Relaxed structures: Re3B

Hydrostatic pressure was applied to Re3B. The atoms and the lattice relaxed at each pressure.

Re3B (Cmcm), unstable to distortion according to a learned potential, relaxed in PBE+rVV10L (VASP):
{"group": "Cmcm", "cell": {"a": 2.901, "b": 9.387, "c": 7.332}, "sites": [["B", "4c", 0, 0.2549, 0.25], ["Re", "4c", 0, 0.4243, 0.75], ["Re", "8f", 0, 0.1328, 0.565]]}

Re3B (Cmcm), unstable to distortion according to a learned potential, relaxed in rSCAN (VASP):
{"group": "Cmcm", "cell": {"a": 2.895, "b": 9.35, "c": 7.295}, "sites": [["B", "4c", 0, 0.2546, 0.25], ["Re", "4c", 0, 0.4243, 0.75], ["Re", "8f", 0, 0.1328, 0.565]]}

Re3B (Cmcm), unstable to distortion according to a learned potential, relaxed in WC (SIESTA):
{"group": "Cmcm", "cell": {"a": 2.887, "b": 9.341, "c": 7.315}, "sites": [["B", "4c", 0, 0.2555, 0.25], ["Re", "4c", 0, 0.4239, 0.75], ["Re", "8f", 0, 0.1328, 0.5653]]}

Re3B (Cmcm), at 4 GPa, relaxed in PBE (GPAW):
{"group": "Cmcm", "cell": {"a": 2.892, "b": 9.357, "c": 7.308}, "sites": [["B", "4c", 0, 0.2547, 0.25], ["Re", "4c", 0, 0.4243, 0.75], ["Re", "8f", 0, 0.1331, 0.5649]]}

Re3B (Cmcm), at 4 GPa, relaxed in PBE+rVV10L (VASP):
{"group": "Cmcm", "cell": {"a": 2.891, "b": 9.358, "c": 7.304}, "sites": [["B", "4c", 0, 0.2547, 0.25], ["Re", "4c", 0, 0.4245, 0.75], ["Re", "8f", 0, 0.1329, 0.5648]]}

Re3B (Cmcm), at 4 GPa, relaxed in WC (SIESTA):
{"group": "Cmcm", "cell": {"a": 2.878, "b": 9.311, "c": 7.288}, "sites": [["B", "4c", 0, 0.2553, 0.25], ["Re", "4c", 0, 0.4241, 0.75], ["Re", "8f", 0, 0.1329, 0.5651]]}

Re3B (Cmcm), at 8 GPa, relaxed in PBE (GPAW):
{"group": "Cmcm", "cell": {"a": 2.883, "b": 9.327, "c": 7.281}, "sites": [["B", "4c", 0, 0.2546, 0.25], ["Re", "4c", 0, 0.4245, 0.75], ["Re", "8f", 0, 0.1332, 0.5647]]}

Re3B (Cmcm), at 8 GPa, relaxed in PBE+rVV10L (VASP):
{"group": "Cmcm", "cell": {"a": 2.882, "b": 9.328, "c": 7.278}, "sites": [["B", "4c", 0, 0.2546, 0.25], ["Re", "4c", 0, 0.4248, 0.75], ["Re", "8f", 0, 0.133, 0.5646]]}

Re3B (Cmcm), at 8 GPa, relaxed in WC (SIESTA):
{"group": "Cmcm", "cell": {"a": 2.869, "b": 9.283, "c": 7.262}, "sites": [["B", "4c", 0, 0.2552, 0.25], ["Re", "4c", 0, 0.4243, 0.75], ["Re", "8f", 0, 0.133, 0.5648]]}

Re3B (Cmcm), at 12 GPa, relaxed in PBE (GPAW):
{"group": "Cmcm", "cell": {"a": 2.874, "b": 9.298, "c": 7.256}, "sites": [["B", "4c", 0, 0.2545, 0.25], ["Re", "4c", 0, 0.4247, 0.75], ["Re", "8f", 0, 0.1333, 0.5645]]}

Re3B (Cmcm), at 12 GPa, relaxed in PBE+rVV10L (VASP):
{"group": "Cmcm", "cell": {"a": 2.873, "b": 9.301, "c": 7.254}, "sites": [["B", "4c", 0, 0.2545, 0.25], ["Re", "4c", 0, 0.425, 0.75], ["Re", "8f", 0, 0.1331, 0.5644]]}

Re3B (Cmcm), at 12 GPa, relaxed in rSCAN (VASP):
{"group": "Cmcm", "cell": {"a": 2.869, "b": 9.265, "c": 7.22}, "sites": [["B", "4c", 0, 0.2543, 0.25], ["Re", "4c", 0, 0.4249, 0.75], ["Re", "8f", 0, 0.1331, 0.5643]]}

Re3B (Cmcm), at 12 GPa, relaxed in WC (SIESTA):
{"group": "Cmcm", "cell": {"a": 2.861, "b": 9.256, "c": 7.239}, "sites": [["B", "4c", 0, 0.2551, 0.25], ["Re", "4c", 0, 0.4244, 0.75], ["Re", "8f", 0, 0.1331, 0.5647]]}
